Relaxed structures: BaLaFe2O5

In BaLaFe2O5, the spins of the Fe atoms were started parallel, alternating in sign from one plane of Fe to the next, or absent. The atoms, the lattice and the sizes of the moments relaxed in each state.

BaLaFe2O5 (P4/mmm), spins ferromagnetic, unstable to distortion according to a learned potential, relaxed in PBEsol (VASP):
{"group": "P4/mmm", "cell": {"a": 3.902, "c": 7.507}, "sites": [["Ba", "1a", 0, 0, 0], ["Fe", "2h", 0.5, 0.5, 0.2628], ["La", "1b", 0, 0, 0.5], ["O", "1c", 0.5, 0.5, 0], ["O", "4i", 0, 0.5, 0.2908]]}

BaLaFe2O5 (started in P4/mmm), spins alternating (001) planes, relaxed in PBEsol (VASP):
{"group": "P4mm", "cell": {"a": 3.921, "c": 7.487}, "sites": [["Ba", "1a", 0, 0, 0.9969], ["Fe", "1b", 0.5, 0.5, 0.2551], ["Fe", "1b", 0.5, 0.5, 0.7363], ["La", "1a", 0, 0, 0.5], ["O", "1b", 0.5, 0.5, 0.0015], ["O", "2c", 0, 0.5, 0.2944], ["O", "2c", 0, 0.5, 0.7106]]}

BaLaFe2O5 (P4/mmm), no spin, relaxed in PBEsol (VASP):
{"group": "P4/mmm", "cell": {"a": 3.831, "c": 7.488}, "sites": [["Ba", "1a", 0, 0, 0], ["Fe", "2h", 0.5, 0.5, 0.2489], ["La", "1b", 0, 0, 0.5], ["O", "1c", 0.5, 0.5, 0], ["O", "4i", 0, 0.5, 0.2897]]}
